Computed properties of Cd3LaZr2 (P4/mmm)

This crystal was modelled from Mg3LaSc2 (P4/mmm) by replacing Sc by Zr, then replacing Mg by Cd.

How was it computed?
The geometry is from r2SCAN (our DFT code, 500 eV cutoff) under symmetry constraints. Single-point runs followed with the hybrid HSE06 (our DFT code). Values from PBEsol (our DFT code) and the machine-learned potential SevenNet-l3i5 follow a separate relaxation.

Computing times, on virtual CPUs of a shared AMD EPYC server
Method | k-points | One run
r2SCAN (our DFT code) | 11×11×3 | 40 s on 1 CPU
r2SCAN (VASP) | 11×11×3 | not given
PBEsol (our DFT code) | 11×11×3 | 24 s on 1 CPU
r2SCAN+rVV10 (VASP) | 11×11×3 | not given
HSE06 (our DFT code) | 9×9×3 | 41 s on 4 CPUs
SevenNet-l3i5 | n/a | under 1 s on 1 CPU
One run is the wall time to compute the 6-atom cell from scratch, at fixed geometry with those k-points, plus any analysis of its bands, orbitals and charges, which differs between methods.

HSE06 tends to make a metal's bands too wide and its moments too large, so a GGA is often nearer to measurement. The density of states is a broadened average over interpolated bands, and can be 20% or more from the value at the Fermi level itself.

Where are the atoms?
{"space_group": "P4/mmm (No. 123)", "abc_angstrom": [3.238, 3.238, 13.432], "angles": [90, 90, 90], "sites": [["Cd", "1d", 0.5, 0.5, 0.5], ["Cd", "2h", 0.5, 0.5, 0.1896], ["Zr", "2g", 0, 0, 0.3441], ["La", "1a", 0, 0, 0]]}

What does the calculation predict?
Property | r2SCAN | HSE06 | PBEsol | SevenNet-l3i5
Formation energy (eV/atom) | −0.175 | n/a | −0.178 | −0.119
Volume per atom (Å³) | 23.47 | n/a | 22.42 | 23.97
Bulk modulus (GPa) | n/a | n/a | 79 | 69
Density of states at E_F (states/eV per atom) | 0.93 | 0.83 | 0.99 | n/a
Highest phonon at Γ (cm⁻¹) | n/a | n/a | 166 | 144

It has no band gap in r2SCAN, and the states at the Fermi level are mainly Zr d. It has none in HSE06 either.

What is known of its stability?
At 0 K, PBEsol finds no imaginary vibration at the zone centre, though SevenNet-l3i5 finds it unstable, with imaginary vibration in a supercell of 24 atoms (down to 35i cm⁻¹).